Relaxed structures: HfPt2NiSi4

In HfPt2NiSi4, one Pt atom in 8 (9-fold site) was replaced by Pd, Ag or Au. All runs used one cell of 32 atoms, in which the atoms and the lattice relaxed.

HfPt2NiSi4 (Pm), relaxed in r2SCAN:
{"group": "Pm", "cell": {"a": 5.417, "b": 3.706, "c": 5.944, "beta": 100.0}, "sites": [["Hf", "1a", 0.3955, 0, 0.5909], ["Ni", "1a", 0.9229, 0, 0.8136], ["Pt", "1b", 0.0657, 0.5, 0.1791], ["Pt", "1b", 0.5857, 0.5, 0.283], ["Si", "1a", 0.3486, 0, 0.0588], ["Si", "1a", 0.8752, 0, 0.4223], ["Si", "1b", 0.1376, 0.5, 0.7694], ["Si", "1b", 0.6688, 0.5, 0.8829]]}

HfPt2NiSi4 (Pm), relaxed in HSE06:
{"group": "Pm", "cell": {"a": 5.445, "b": 3.706, "c": 5.895, "beta": 100.56}, "sites": [["Hf", "1b", 0.3931, 0.5, 0.5908], ["Ni", "1b", 0.9226, 0.5, 0.8159], ["Pt", "1a", 0.0681, 0, 0.1783], ["Pt", "1a", 0.5884, 0, 0.2858], ["Si", "1a", 0.1311, 0, 0.7637], ["Si", "1a", 0.67, 0, 0.8836], ["Si", "1b", 0.3504, 0.5, 0.0617], ["Si", "1b", 0.8763, 0.5, 0.4202]]}

HfPt2NiSi4 (Pm), relaxed in HSE03:
{"group": "Pm", "cell": {"a": 5.448, "b": 3.709, "c": 5.901, "beta": 100.52}, "sites": [["Hf", "1a", 0.3935, 0, 0.5908], ["Ni", "1a", 0.9225, 0, 0.8157], ["Pt", "1b", 0.0682, 0.5, 0.179], ["Pt", "1b", 0.5883, 0.5, 0.2855], ["Si", "1a", 0.3501, 0, 0.0615], ["Si", "1a", 0.8764, 0, 0.4203], ["Si", "1b", 0.1309, 0.5, 0.7636], ["Si", "1b", 0.6702, 0.5, 0.8835]]}

Pd substituting for Pt (9-fold site) in HfPt2NiSi4 (Pm), 1 in 8, relaxed in r2SCAN:
32
Lattice="0 7.422 0 4.8904 -3.711 -5.4078 -5.9345 0 -6.3705" pbc="T T T"
Ni -1.352 -1.859 -10.728
Ni -1.352 1.859 -10.728
Si -0.187 0 -10.363
Si -0.172 3.711 -10.335
Hf 1.299 -1.826 -9.174
Hf 1.299 1.826 -9.174
Si -1.421 -1.847 -8.433
Si -1.421 1.847 -8.433
Pt -2.931 0 -7.752
Pt -2.9 3.711 -7.757
Pt 2.491 0 -7.26
Pd 2.504 3.711 -7.296
Pt -0.282 0 -6.902
Pt -0.233 3.711 -6.923
Si -4.075 1.857 -6.55
Si -4.075 5.565 -6.55
Si 1.311 -1.862 -6.087
Si 1.311 1.862 -6.087
Si -2.244 3.711 -5.353
Si -2.265 0 -5.328
Si 3.179 0 -4.864
Si 3.174 3.711 -4.883
Ni -0.847 1.846 -4.817
Ni -0.847 5.576 -4.817
Si 0.354 0 -4.459
Si 0.333 3.711 -4.474
Hf 1.84 1.865 -3.305
Hf 1.84 5.557 -3.305
Si -0.875 1.869 -2.525
Si -0.875 5.553 -2.525
Pt 0.227 0 -1.039
Pt 0.265 3.711 -1.04

Pd substituting for Pt (9-fold site) in HfPt2NiSi4 (Pm), 1 in 8, relaxed in PBEsol:
32
Lattice="0 7.43 0 4.8652 -3.715 -5.2885 -5.9719 0 -6.2916" pbc="T T T"
Ni -1.394 -1.863 -10.603
Ni -1.394 1.863 -10.603
Si -0.279 0 -10.114
Si -0.281 3.715 -10.055
Hf 1.253 -1.829 -9.001
Hf 1.253 1.829 -9.001
Si -1.454 -1.845 -8.289
Si -1.454 1.845 -8.289
Pt -2.97 0 -7.651
Pt -2.936 3.715 -7.661
Pd 2.472 3.715 -7.181
Pt 2.458 0 -7.135
Pt -0.313 0 -6.81
Pt -0.264 3.715 -6.828
Si -4.1 1.857 -6.462
Si -4.1 5.573 -6.462
Si 1.298 -1.869 -5.976
Si 1.298 1.869 -5.976
Si -2.275 3.715 -5.27
Si -2.296 0 -5.243
Si 3.152 0 -4.753
Ni -0.858 1.851 -4.791
Si 3.146 3.715 -4.783
Ni -0.858 5.579 -4.791
Si 0.285 0 -4.298
Si 0.268 3.715 -4.309
Hf 1.821 1.866 -3.227
Hf 1.821 5.564 -3.227
Si -0.886 1.869 -2.483
Si -0.886 5.561 -2.483
Pt 0.228 0 -1.055
Pt 0.268 3.715 -1.045

Pd substituting for Pt (9-fold site) in HfPt2NiSi4 (Pm), 1 in 8, relaxed in HSE06:
32
Lattice="0 7.4169 0 4.8893 -3.7085 -5.3252 -6.0044 0 -6.3378" pbc="T T T"
Ni -1.417 -1.86 -10.644
Ni -1.417 1.86 -10.644
Si -0.281 0 -10.227
Si -0.268 3.708 -10.185
Hf 1.243 -1.821 -9.074
Hf 1.243 1.821 -9.074
Si -1.469 -1.842 -8.344
Si -1.469 1.842 -8.344
Pt -2.979 0 -7.7
Pt -2.944 3.708 -7.718
Pt 2.477 0 -7.183
Pd 2.494 3.708 -7.235
Pt -0.31 0 -6.831
Pt -0.259 3.708 -6.843
Si -4.123 1.858 -6.522
Si -4.123 5.559 -6.522
Si 1.29 -1.862 -6.034
Si 1.29 1.862 -6.034
Si -2.299 0 -5.287
Si -2.283 3.708 -5.319
Si 3.183 0 -4.796
Ni -0.885 1.845 -4.783
Si 3.177 3.708 -4.821
Ni -0.885 5.572 -4.783
Si 0.293 0 -4.372
Si 0.274 3.708 -4.386
Hf 1.821 1.863 -3.265
Hf 1.821 5.554 -3.265
Si -0.885 1.869 -2.487
Si -0.885 5.548 -2.487
Pt 0.235 0 -1.026
Pt 0.278 3.708 -1.027

Pd substituting for Pt (9-fold site) in HfPt2NiSi4 (Pm), 1 in 8, relaxed in HSE03:
32
Lattice="0 7.4236 0 4.8937 -3.7118 -5.3344 -6.0046 0 -6.344" pbc="T T T"
Ni -1.414 -1.861 -10.656
Ni -1.414 1.861 -10.656
Si -0.278 0 -10.241
Si -0.265 3.712 -10.198
Hf 1.25 -1.822 -9.087
Hf 1.25 1.822 -9.087
Si -1.465 -1.844 -8.355
Si -1.465 1.844 -8.355
Pt -2.978 0 -7.709
Pt -2.943 3.712 -7.724
Pt 2.48 0 -7.192
Pd 2.497 3.712 -7.242
Pt -0.256 3.712 -6.856
Pt -0.307 0 -6.844
Si -4.125 1.859 -6.529
Si -4.125 5.565 -6.529
Si 1.292 -1.864 -6.041
Si 1.292 1.864 -6.041
Si -2.297 0 -5.294
Si -2.279 3.712 -5.325
Si 3.187 0 -4.803
Ni -0.883 1.846 -4.788
Si 3.181 3.712 -4.828
Ni -0.883 5.577 -4.788
Si 0.294 0 -4.377
Si 0.275 3.712 -4.392
Hf 1.825 1.865 -3.269
Hf 1.825 5.559 -3.269
Si -0.885 1.871 -2.491
Si -0.885 5.553 -2.491
Pt 0.236 0 -1.032
Pt 0.279 3.712 -1.031

Ag substituting for Pt (9-fold site) in HfPt2NiSi4 (Pm), 1 in 8, relaxed in r2SCAN:
32
Lattice="0 7.4294 0 4.846 -3.7147 -5.3835 -6.0534 0 -6.499" pbc="T T T"
Ni -1.393 -1.908 -10.891
Ni -1.393 1.908 -10.891
Si -0.337 0 -10.538
Si -0.739 3.715 -9.609
Hf 1.172 -1.756 -9.283
Hf 1.172 1.756 -9.283
Si -1.564 -1.643 -8.581
Si -1.564 1.643 -8.581
Pt -2.827 3.715 -7.972
Pt -3.172 0 -7.843
Ag 2.42 3.715 -7.461
Pt 2.344 0 -7.283
Pt -0.481 0 -7.003
Pt -0.203 3.715 -6.936
Si -4.153 1.877 -6.681
Si -4.153 5.553 -6.681
Si 1.126 -1.749 -6.095
Si 1.126 1.749 -6.095
Si -2.286 3.715 -5.519
Si -2.379 0 -5.4
Si 3.227 0 -4.911
Ni -0.871 1.778 -4.862
Si 3.3 3.715 -4.915
Ni -0.871 5.651 -4.862
Si 0.284 3.715 -4.541
Si 0.052 0 -3.82
Hf 1.87 1.903 -3.394
Hf 1.87 5.526 -3.394
Si -0.858 2.043 -2.588
Si -0.858 5.386 -2.588
Pt 0.133 0 -1.267
Pt 0.378 3.715 -1.12

Ag substituting for Pt (9-fold site) in HfPt2NiSi4 (Pm), 1 in 8, relaxed in PBEsol:
32
Lattice="0 7.4467 0 4.831 -3.7233 -5.2898 -6.0371 0 -6.3881" pbc="T T T"
Ni -1.401 -1.911 -10.731
Ni -1.401 1.911 -10.731
Si -0.362 0 -10.292
Si -0.656 3.723 -9.541
Hf 1.171 -1.762 -9.102
Hf 1.171 1.762 -9.102
Si -1.548 -1.685 -8.4
Si -1.548 1.685 -8.4
Pt -2.854 3.723 -7.839
Pt -3.15 0 -7.72
Ag 2.405 3.723 -7.343
Pt 2.352 0 -7.157
Pt -0.459 0 -6.878
Pt -0.233 3.723 -6.849
Si -4.139 1.878 -6.565
Si -4.139 5.569 -6.565
Si 1.164 -1.781 -5.992
Si 1.164 1.781 -5.992
Si -2.294 3.723 -5.404
Si -2.381 0 -5.295
Si 3.188 0 -4.794
Ni -0.874 1.804 -4.815
Si 3.243 3.723 -4.824
Ni -0.874 5.643 -4.815
Si 0.267 3.723 -4.412
Si 0.089 0 -3.865
Hf 1.849 1.903 -3.302
Hf 1.849 5.543 -3.302
Si -0.869 2.018 -2.526
Si -0.869 5.429 -2.526
Pt 0.142 0 -1.253
Pt 0.361 3.723 -1.096

Ag substituting for Pt (9-fold site) in HfPt2NiSi4 (Pm), 1 in 8, relaxed in HSE06:
32
Lattice="0 7.4281 0 4.8574 -3.714 -5.3023 -6.1228 0 -6.4505" pbc="T T T"
Ni -1.455 -1.902 -10.786
Ni -1.455 1.902 -10.786
Si -0.41 0 -10.398
Si -0.743 3.714 -9.557
Hf 1.125 -1.748 -9.166
Hf 1.125 1.748 -9.166
Si -1.607 -1.652 -8.473
Si -1.607 1.652 -8.473
Pt -2.859 3.714 -7.925
Pt -3.217 0 -7.763
Ag 2.414 3.714 -7.389
Pt 2.341 0 -7.196
Pt -0.507 0 -6.917
Pt -0.228 3.714 -6.849
Si -4.205 1.883 -6.641
Si -4.205 5.545 -6.641
Si 1.1 -1.742 -6.029
Si 1.1 1.742 -6.029
Si -2.33 3.714 -5.471
Si -2.406 0 -5.328
Si 3.244 0 -4.833
Ni -0.92 1.79 -4.811
Si 3.307 3.714 -4.812
Ni -0.92 5.638 -4.811
Si 0.25 3.714 -4.457
Si 0.035 0 -3.844
Hf 1.848 1.887 -3.342
Hf 1.848 5.541 -3.342
Si -0.863 2.039 -2.531
Si -0.863 5.389 -2.531
Pt 0.123 0 -1.244
Pt 0.407 3.714 -1.107

Ag substituting for Pt (9-fold site) in HfPt2NiSi4 (Pm), 1 in 8, relaxed in HSE03:
32
Lattice="0 7.4363 0 4.86 -3.7182 -5.3094 -6.1227 0 -6.4561" pbc="T T T"
Ni -1.453 -1.904 -10.795
Ni -1.453 1.904 -10.795
Si -0.407 0 -10.41
Si -0.739 3.718 -9.569
Hf 1.13 -1.749 -9.176
Hf 1.13 1.749 -9.176
Si -1.605 -1.653 -8.482
Si -1.605 1.653 -8.482
Pt -2.86 3.718 -7.93
Pt -3.217 0 -7.772
Ag 2.416 3.718 -7.395
Pt 2.342 0 -7.202
Pt -0.506 0 -6.925
Pt -0.226 3.718 -6.862
Si -4.205 1.885 -6.646
Si -4.205 5.551 -6.646
Si 1.103 -1.746 -6.035
Si 1.103 1.746 -6.035
Si -2.326 3.718 -5.477
Si -2.406 0 -5.334
Si 3.244 0 -4.838
Ni -0.92 1.792 -4.815
Si 3.31 3.718 -4.821
Ni -0.92 5.645 -4.815
Si 0.249 3.718 -4.464
Si 0.039 0 -3.85
Hf 1.85 1.892 -3.345
Hf 1.85 5.544 -3.345
Si -0.864 2.042 -2.535
Si -0.864 5.394 -2.535
Pt 0.126 0 -1.25
Pt 0.406 3.718 -1.109

Au substituting for Pt (9-fold site) in HfPt2NiSi4 (Pm), 1 in 8, relaxed in r2SCAN:
32
Lattice="0 7.4353 0 4.8895 -3.7177 -5.4766 -5.9013 0 -6.4226" pbc="T T T"
Ni -1.324 -1.866 -10.806
Ni -1.324 1.866 -10.806
Si -0.158 0 -10.489
Si -0.113 3.718 -10.461
Hf 1.342 -1.816 -9.303
Hf 1.342 1.816 -9.303
Si -1.387 -1.854 -8.513
Si -1.387 1.854 -8.513
Pt -2.885 3.718 -7.85
Pt -2.898 0 -7.83
Au 2.505 3.718 -7.42
Pt 2.498 0 -7.341
Pt -0.265 0 -6.979
Pt -0.243 3.718 -6.962
Si -4.049 1.86 -6.615
Si -4.049 5.575 -6.615
Si 1.296 -1.815 -6.115
Si 1.296 1.815 -6.115
Si -2.248 0 -5.418
Si -2.25 3.718 -5.441
Si 3.174 0 -4.928
Ni -0.843 1.862 -4.866
Si 3.206 3.718 -4.861
Ni -0.843 5.573 -4.866
Si 0.398 3.718 -4.555
Si 0.317 0 -4.482
Hf 1.842 1.842 -3.339
Hf 1.842 5.593 -3.339
Si -0.854 1.926 -2.58
Si -0.854 5.509 -2.58
Pt 0.241 0 -1.016
Pt 0.268 3.718 -1.031

Au substituting for Pt (9-fold site) in HfPt2NiSi4 (Pm), 1 in 8, relaxed in PBEsol:
32
Lattice="0 7.4488 0 4.8708 -3.7244 -5.3268 -5.9618 0 -6.3211" pbc="T T T"
Ni -1.38 -1.867 -10.644
Ni -1.38 1.867 -10.644
Si -0.265 0 -10.172
Si -0.228 3.724 -10.15
Hf 1.281 -1.828 -9.079
Hf 1.281 1.828 -9.079
Si -1.433 -1.859 -8.334
Si -1.433 1.859 -8.334
Pt -2.946 0 -7.703
Pt -2.939 3.724 -7.725
Au 2.476 3.724 -7.251
Pt 2.467 0 -7.185
Pt -0.303 0 -6.856
Pt -0.285 3.724 -6.84
Si -4.09 1.864 -6.504
Si -4.09 5.585 -6.504
Si 1.276 -1.818 -5.981
Si 1.276 1.818 -5.981
Si -2.295 0 -5.306
Si -2.296 3.724 -5.325
Si 3.147 0 -4.785
Ni -0.867 1.862 -4.821
Ni -0.867 5.587 -4.821
Si 3.186 3.724 -4.724
Si 0.322 3.724 -4.388
Si 0.244 0 -4.294
Hf 1.817 1.852 -3.246
Hf 1.817 5.597 -3.246
Si -0.862 1.926 -2.52
Si -0.862 5.523 -2.52
Pt 0.249 0 -1.032
Pt 0.268 3.724 -1.022

Au substituting for Pt (9-fold site) in HfPt2NiSi4 (Pm), 1 in 8, relaxed in HSE06:
32
Lattice="0 7.4359 0 4.8851 -3.7179 -5.3779 -5.9819 0 -6.3835" pbc="T T T"
Ni -1.402 -1.866 -10.705
Ni -1.402 1.866 -10.705
Si -0.263 0 -10.321
Si -0.219 3.718 -10.289
Hf 1.274 -1.817 -9.178
Hf 1.274 1.817 -9.178
Si -1.445 -1.851 -8.409
Si -1.445 1.851 -8.409
Pt -2.955 0 -7.769
Pt -2.94 3.718 -7.797
Au 2.494 3.718 -7.325
Pt 2.477 0 -7.248
Pt -0.302 0 -6.893
Pt -0.273 3.718 -6.885
Si -4.106 1.862 -6.578
Si -4.106 5.574 -6.578
Si 1.268 -1.813 -6.049
Si 1.268 1.813 -6.049
Si -2.296 0 -5.369
Si -2.292 3.718 -5.397
Si 3.17 0 -4.846
Ni -0.884 1.859 -4.833
Si 3.208 3.718 -4.765
Ni -0.884 5.577 -4.833
Si 0.333 3.718 -4.467
Si 0.25 0 -4.384
Hf 1.814 1.842 -3.288
Hf 1.814 5.594 -3.288
Si -0.868 1.93 -2.541
Si -0.868 5.506 -2.541
Pt 0.25 0 -1.002
Pt 0.277 3.718 -1.013

Au substituting for Pt (9-fold site) in HfPt2NiSi4 (Pm), 1 in 8, relaxed in HSE03:
32
Lattice="0 7.4431 0 4.8905 -3.7215 -5.3867 -5.9827 0 -6.3888" pbc="T T T"
Ni -1.399 -1.867 -10.716
Ni -1.399 1.867 -10.716
Si -0.258 0 -10.336
Si -0.215 3.722 -10.304
Hf 1.28 -1.818 -9.19
Hf 1.28 1.818 -9.19
Si -1.442 -1.853 -8.419
Si -1.442 1.853 -8.419
Pt -2.953 0 -7.776
Pt -2.939 3.722 -7.803
Pt 2.482 0 -7.257
Au 2.499 3.722 -7.333
Pt -0.299 0 -6.905
Pt -0.27 3.722 -6.896
Si -4.107 1.863 -6.584
Si -4.107 5.58 -6.584
Si 1.269 -1.814 -6.056
Si 1.269 1.814 -6.056
Si -2.294 0 -5.374
Si -2.29 3.722 -5.401
Si 3.175 0 -4.853
Ni -0.884 1.861 -4.838
Si 3.214 3.722 -4.774
Ni -0.884 5.582 -4.838
Si 0.334 3.722 -4.474
Si 0.252 0 -4.389
Hf 1.819 1.845 -3.293
Hf 1.819 5.598 -3.293
Si -0.867 1.933 -2.545
Si -0.867 5.51 -2.545
Pt 0.253 0 -1.008
Pt 0.279 3.722 -1.018
